Relaxed structures: SnPtS2Se2

In SnPtS2Se2, every Sn atom was replaced by Ti, Ge or Zr. Each began in the structure of SnPtS2Se2, and the atoms and the lattice relaxed within its symmetry.

SnPtS2Se2 (P3m1), relaxed in PBE+D3(BJ) (GPAW):
{"group": "P3m1", "cell": {"a": 3.695, "c": 22.016}, "sites": [["Pt", "1b", "1/3", "2/3", 0.3085], ["Pt", "1c", "2/3", "1/3", 0.0686], ["S", "1a", 0, 0, 0.0151], ["S", "1b", "1/3", "2/3", 0.6214], ["S", "1c", "2/3", "1/3", 0.3617], ["S", "1c", "2/3", "1/3", 0.8904], ["Se", "1a", 0, 0, 0.2489], ["Se", "1a", 0, 0, 0.4802], ["Se", "1a", 0, 0, 0.7496], ["Se", "1b", "1/3", "2/3", 0.1277], ["Sn", "1b", "1/3", "2/3", 0.8237], ["Sn", "1c", "2/3", "1/3", 0.5544]]}

TiPtS2Se2 (P3m1), relaxed in PBE+D3(BJ) (GPAW):
{"group": "P3m1", "cell": {"a": 3.543, "c": 22.13}, "sites": [["Pt", "1b", "1/3", "2/3", 0.3137], ["Pt", "1c", "2/3", "1/3", 0.061], ["S", "1a", 0, 0, 0.0041], ["S", "1b", "1/3", "2/3", 0.6214], ["S", "1c", "2/3", "1/3", 0.3701], ["S", "1c", "2/3", "1/3", 0.8802], ["Se", "1a", 0, 0, 0.25], ["Se", "1a", 0, 0, 0.4912], ["Se", "1a", 0, 0, 0.7499], ["Se", "1b", "1/3", "2/3", 0.124], ["Ti", "1b", "1/3", "2/3", 0.8215], ["Ti", "1c", "2/3", "1/3", 0.5628]]}

ZrPtS2Se2 (P3m1), relaxed in PBE+D3(BJ) (GPAW):
{"group": "P3m1", "cell": {"a": 3.66, "c": 22.285}, "sites": [["Pt", "1b", "1/3", "2/3", 0.307], ["Pt", "1c", "2/3", "1/3", 0.0675], ["S", "1a", 0, 0, 0.0138], ["S", "1b", "1/3", "2/3", 0.6209], ["S", "1c", "2/3", "1/3", 0.3605], ["S", "1c", "2/3", "1/3", 0.889], ["Se", "1a", 0, 0, 0.2474], ["Se", "1a", 0, 0, 0.483], ["Se", "1a", 0, 0, 0.7512], ["Se", "1b", "1/3", "2/3", 0.1267], ["Zr", "1b", "1/3", "2/3", 0.8256], ["Zr", "1c", "2/3", "1/3", 0.5576]]}

TiPtS2Se2 (P3m1), held on the lattice of SnPtS2Se2, relaxed in PBE+D3(BJ) (GPAW):
{"group": "P3m1", "cell": {"a": 3.695, "c": 22.02}, "sites": [["Pt", "1b", "1/3", "2/3", 0.3114], ["Pt", "1c", "2/3", "1/3", 0.0651], ["S", "1a", 0, 0, 0.0112], ["S", "1b", "1/3", "2/3", 0.6155], ["S", "1c", "2/3", "1/3", 0.365], ["S", "1c", "2/3", "1/3", 0.8787], ["Se", "1a", 0, 0, 0.2517], ["Se", "1a", 0, 0, 0.4904], ["Se", "1a", 0, 0, 0.7534], ["Se", "1b", "1/3", "2/3", 0.1243], ["Ti", "1b", "1/3", "2/3", 0.8231], ["Ti", "1c", "2/3", "1/3", 0.5603]]}
